Crystal record: Mg2Co3Ga9 (Cmcm)

The starting structure is that of Ho2Co3Ga9 (Cmcm), with Ho replaced by Mg.

Method
VASP relaxed the atoms and the lattice in PBE, with PBE PAW potentials (Mg, Co, Ga_d), a 520 eV cutoff, Gaussian smearing of 0.1 eV and 4×4×3 k-points along the computed cell's own vectors. The spins are collinear and spin–orbit coupling is left out, so no moment has an orbital part. An atom's moment is the part within a sphere round it, so the atoms' moments needn't add up to the cell's.

Computing times, on virtual CPUs of a shared Intel Xeon server
Method | k-points | Work | Runs | Total CPU time
PBE (VASP) | 4×4×3 | 1 cell of 28 atoms, relaxed | 4 | 4.2 h
A total includes any relaxation, mostly from another method's geometry, and further runs for band edges, spin states, other properties or references, whose cells and meshes can differ.

The PBE formation energy is against the pure elements, each relaxed by the same method, and has no fitted corrections. In a test on known compounds, such values lay typically 0.05 eV per atom from measured enthalpies, and over 0.18 in one case of ten. It doesn't show whether the crystal is stable against other compounds.

Results
Property | Method and value
Net spin moment of the 28-atom cell | PBE gives 0.00 μB
Formation energy | PBE gives −0.183 eV/atom
Volume | PBE gives 15.36 Å³ per atom

In PBE the state given has no atom with a moment of 0.1 μB or more, and no gap or one of under 0.1 eV. Its spins started with sizes of 2.5 μB on Co. The crystal was first relaxed from a start with parallel spins, and two other patterns of signs were then tried at that geometry. Both ended with much the same moments as the first. An order that wasn't tried may lie lower. The relaxation kept the symmetry of the atoms and their starting spins. Any distortions of under 0.02 Å were then averaged out.

Structure
The crystal is orthorhombic, Cmcm (No. 63), with a = 12.486 Å, b = 7.254 Å, c = 9.498 Å. These and the sites are of the conventional cell, and the computed one has 28 atoms.

Element | Site | Position | Spin moment in PBE (μB)
Mg | 8g | 0.3352, 0.3354, 1/4 | 0.00
Co | 8e | 0.3280, 0, 0 | 0.00
Co | 4a | 0, 0, 0 | 0.00
Ga | 16h | 0.1670, 0.1676, 0.0717 | 0.00
Ga | 8f | 0, 0.6671, 0.0634 | 0.00
Ga | 4c | 0, 0.1118, 1/4 | 0.00
Ga | 8g | 0.1132, 0.4502, 1/4 | 0.00